Crystal record: Ru2Pd3Si10 (I4/mmm)

This crystal was built from Ru2Co3Si10 (I4/mmm; itself made from CoSi2 by substitution) by replacing Co by Pd.

Structure relaxed by LDA in the program VASP. Relaxed separately: the machine-learned potential PET-OMat-S.

Computing times, on virtual CPUs of a shared server
Method | k-points | One run
LDA (VASP) | 9×9×9 | 2.7 min on 4 CPUs
SCAN (VASP) | 9×9×9 | 9.9 min on 12 CPUs
PET-OMat-S | n/a | under 1 s on 1 CPU
One run is the wall time to compute the 15-atom cell from scratch, at fixed geometry with those k-points, plus any analysis of its bands, orbitals and charges, which differs between methods.

The density of states is a broadened average over interpolated bands, and can be 20% or more from the value at the Fermi level itself.

data_Ru2Pd3Si10
_symmetry_space_group_name_H-M 'I4/mmm'
_symmetry_Int_Tables_number 139
_cell_length_a 3.986
_cell_length_b 3.986
_cell_length_c 28.685
_cell_angle_alpha 90
_cell_angle_beta 90
_cell_angle_gamma 90
loop_
_atom_site_label
_atom_site_fract_x
_atom_site_fract_y
_atom_site_fract_z
Si1 0 0.5 0.0512
Si2 0 0.5 0.1534
Si3 0 0.5 0.25
Pd1 0 0 0.4001
Pd2 0 0 0
Ru1 0 0 0.1998

Formation energy (eV/atom): LDA gives −0.329, PET-OMat-S gives −0.258
Volume per atom (Å³): LDA gives 15.19, PET-OMat-S gives 15.81
Bulk modulus (GPa): PET-OMat-S gives 139
Density of states within 0.4 eV of E_F (states/eV per atom): LDA gives 0.32

It has no band gap in LDA.

At 0 K, PET-OMat-S finds no imaginary vibration in a supercell of 60 atoms.